Relaxed structures: Mg2GeSiN4

In Mg2GeSiN4, every Mg atom was replaced by Zn or Sn. Each began in the structure of Mg2GeSiN4, and the atoms and the lattice relaxed within its symmetry.

Zn2GeSiN4 (P21), relaxed in LDA (VASP):
{"group": "P2_1", "cell": {"a": 5.307, "b": 5.065, "c": 6.271, "beta": 90.26}, "sites": [["Ge", "2a", 0.0767, 0.9996, 0.1294], ["N", "2a", 0.0659, 0.6361, 0.1137], ["N", "2a", 0.1115, 0.6054, 0.6381], ["N", "2a", 0.4105, 0.1039, 0.1497], ["N", "2a", 0.4407, 0.1579, 0.5986], ["Si", "2a", 0.4247, 0.5031, 0.6215], ["Zn", "2a", 0.0897, 0.0006, 0.6215], ["Zn", "2a", 0.4211, 0.5014, 0.1279]]}

Sn2GeSiN4 (Pmc21), relaxed in LDA (VASP):
{"group": "Pmc2_1", "cell": {"a": 5.515, "b": 7.527, "c": 4.966}, "sites": [["Ge", "2a", 0, 0.123, 0.5016], ["N", "2a", 0, 0.1068, 0.8662], ["N", "2b", 0.5, 0.4067, 0.8337], ["N", "4c", 0.2562, 0.2574, 0.3546], ["Si", "2b", 0.5, 0.3841, 0.4883], ["Sn", "2a", 0, 0.3777, 0.0552], ["Sn", "2b", 0.5, 0.1346, 0.0377]]}
